Crystal record: Pb3P2As4I4 (P3m1)

Pb3P2As4I4 was modelled from Ba3P2As4I4 (P3m1; itself made from Ba3P2S8 by substitution) by replacing Ba by Pb.

How was it computed?
The geometry is from PBE (VASP, 450 eV cutoff) under symmetry constraints. Values from the machine-learned potential PET-OMAD-S follow a separate relaxation.

Computing times, on virtual CPUs of a shared server
Method | k-points | One run
PBE (VASP) | 6×6×3 | 2.6 min on 6 CPUs
SCAN (VASP) | 6×6×3 | 4.9 min on 8 CPUs
PET-OMAD-S | n/a | under 1 s on 1 CPU
One run is the wall time to compute the 13-atom cell from scratch, at fixed geometry with those k-points, plus any analysis of its bands, orbitals and charges, which differs between methods.

A machine-learned potential finds that this structure, once disturbed, distorts and gains at least 131 meV per atom. The density of states is a broadened average over interpolated bands, and can be 20% or more from the value at the Fermi level itself. The orbitals' densities at the program's own Fermi level add up to more than the PBE density of states. Two such values in three are over 10% too low, and some by half. The formation energy's elemental references include the I2 molecule and orthorhombic P. A review of the runs doubts the density of states, as the average over energy may be far from the value at the Fermi level itself, and can even change the other way.

Where are the atoms?
data_Pb3P2As4I4
_symmetry_space_group_name_H-M 'P3m1'
_symmetry_Int_Tables_number 156
_cell_length_a 7.26
_cell_length_b 7.26
_cell_length_c 11.574
_cell_angle_alpha 90
_cell_angle_beta 90
_cell_angle_gamma 120
loop_
_atom_site_label
_atom_site_fract_x
_atom_site_fract_y
_atom_site_fract_z
P1 0.3333 0.6667 0.2149
P2 0 0 0.7586
As1 0.0158 0.5079 0.3243
As2 0.3333 0.6667 0.0257
I1 0.3445 0.1722 0.6541
I2 0 0 0.0714
Pb1 0 0 0.3255
Pb2 0.3333 0.6667 0.5085
Pb3 0.6667 0.3333 0.1603

What does the calculation predict?
Method | Formation energy (eV/atom) | Volume per atom (Å³) | Density of states within 0.4 eV of E_F (states/eV per atom)
PBE | 0.129 | 40.64 | 0.61
PET-OMAD-S | 0.178 | 33.95 | n/a

It has no band gap in PBE, and the states at the Fermi level are mainly As p.

What is known of its stability?
At 0 K, PET-OMAD-S finds it unstable, with imaginary vibration at the zone centre (down to 76i cm⁻¹). In PBE it is unstable against its elements.